Crystal record: Sc3HfAg4 (I4/mmm)

This crystal was built from Sc3HfZn4 (P4/mmm) by replacing Zn by Ag, then rearranging the Sc and Hf atoms into a pattern of space group I4/mmm.

Structure relaxed by r2SCAN in our DFT code. Also run on that structure: the hybrid HSE06 (our DFT code). Relaxed separately: PBEsol (our DFT code).

Computing times, on virtual CPUs of a shared AMD EPYC server
Method | k-points | One run
r2SCAN (our DFT code) | 7×7×7 | 2.7 min on 2 CPUs
r2SCAN (VASP) | 7×7×7 | not given
PBEsol (our DFT code) | 7×7×7 | 95 s on 1 CPU
r2SCAN+SOC (our DFT code) | 7×7×7 | 5 min on 8 CPUs
TM (VASP) | 7×7×7 | not given
HSE06 (our DFT code) | 7×7×7 | 3 min on 16 CPUs
One run is the wall time to compute the 16-atom cell from scratch, at fixed geometry with those k-points, plus any analysis of its bands, orbitals and charges, which differs between methods.

HSE06 tends to make a metal's bands too wide and its moments too large, so a GGA is often nearer to measurement. The density of states is a broadened average over interpolated bands, and can be 20% or more from the value at the Fermi level itself. The k-mesh alone can make changes of about 3% in the density of states, so its trend here is hardly resolved.

Formation energy (eV/atom): r2SCAN gives −0.169, PBEsol gives −0.203
Volume per atom (Å³): r2SCAN gives 19.84, PBEsol gives 19.26
Bulk modulus (GPa): PBEsol gives 100
Density of states within 0.4 eV of E_F (states/eV per atom): r2SCAN gives 0.96, HSE06 gives 0.65, PBEsol gives 1.07
Shear modulus (GPa): PBEsol gives 32
Debye temperature from elasticity (K): PBEsol gives 250

It has no band gap in r2SCAN, and the states at the Fermi level are mainly Sc d and Hf d. It has none in HSE06 either.

At 0 K, PBEsol finds no imaginary vibration at the zone centre. In r2SCAN another ordering, of space group P4/mmm, lies 5 meV/atom lower.

data_Sc3HfAg4
_symmetry_space_group_name_H-M 'I4/mmm'
_symmetry_Int_Tables_number 139
_cell_length_a 4.84
_cell_length_b 4.84
_cell_length_c 27.111
_cell_angle_alpha 90
_cell_angle_beta 90
_cell_angle_gamma 90
loop_
_atom_site_label
_atom_site_fract_x
_atom_site_fract_y
_atom_site_fract_z
Sc1 0 0 0.0629
Sc2 0 0 0.4376
Sc3 0 0 0.3117
Hf1 0 0 0.1867
Ag1 0 0.5 0
Ag2 0 0.5 0.1265
Ag3 0 0.5 0.25